Relaxed structures: La3AlO

In La3AlO, every O atom was replaced by C, N or S. Each began in the structure of La3AlO, and the atoms and the lattice relaxed within its symmetry.

La3AlO (Pm-3m), relaxed in optB88-vdW (VASP):
{"group": "Pm-3m", "cell": {"a": 5.033}, "sites": [["Al", "1a", 0, 0, 0], ["La", "3c", 0, 0.5, 0.5], ["O", "1b", 0.5, 0.5, 0.5]]}

La3AlN (Pm-3m), relaxed in r2SCAN-L (VASP):
{"group": "Pm-3m", "cell": {"a": 5.089}, "sites": [["Al", "1a", 0, 0, 0], ["La", "3c", 0, 0.5, 0.5], ["N", "1b", 0.5, 0.5, 0.5]]}

La3AlS (Pm-3m), unstable to distortion according to a learned potential, relaxed in PBEsol (our DFT code):
{"group": "Pm-3m", "cell": {"a": 5.409}, "sites": [["Al", "1a", 0, 0, 0], ["La", "3c", 0, 0.5, 0.5], ["S", "1b", 0.5, 0.5, 0.5]]}

La3AlS (Pm-3m), unstable to distortion according to a learned potential, relaxed in optB88-vdW (VASP):
{"group": "Pm-3m", "cell": {"a": 5.476}, "sites": [["Al", "1a", 0, 0, 0], ["La", "3c", 0, 0.5, 0.5], ["S", "1b", 0.5, 0.5, 0.5]]}

La3AlS (Pm-3m), unstable to distortion according to a learned potential, relaxed in HSE06 (our DFT code):
{"group": "Pm-3m", "cell": {"a": 5.473}, "sites": [["Al", "1a", 0, 0, 0], ["La", "3c", 0, 0.5, 0.5], ["S", "1b", 0.5, 0.5, 0.5]]}

La3AlC (Pm-3m), held on the lattice of La3AlO, relaxed in r2SCAN (our DFT code):
{"group": "Pm-3m", "cell": {"a": 5.039}, "sites": [["Al", "1a", 0, 0, 0], ["C", "1b", 0.5, 0.5, 0.5], ["La", "3c", 0, 0.5, 0.5]]}

La3AlC (Pm-3m), held on the lattice of La3AlO, relaxed in PBEsol (our DFT code):
{"group": "Pm-3m", "cell": {"a": 4.97}, "sites": [["Al", "1a", 0, 0, 0], ["C", "1b", 0.5, 0.5, 0.5], ["La", "3c", 0, 0.5, 0.5]]}

La3AlC (Pm-3m), held on the lattice of La3AlO, relaxed in r2SCAN-L (VASP):
{"group": "Pm-3m", "cell": {"a": 5.031}, "sites": [["Al", "1a", 0, 0, 0], ["C", "1b", 0.5, 0.5, 0.5], ["La", "3c", 0, 0.5, 0.5]]}

La3AlC (Pm-3m), held on the lattice of La3AlO, relaxed in HSE06 (our DFT code):
{"group": "Pm-3m", "cell": {"a": 5.028}, "sites": [["Al", "1a", 0, 0, 0], ["C", "1b", 0.5, 0.5, 0.5], ["La", "3c", 0, 0.5, 0.5]]}
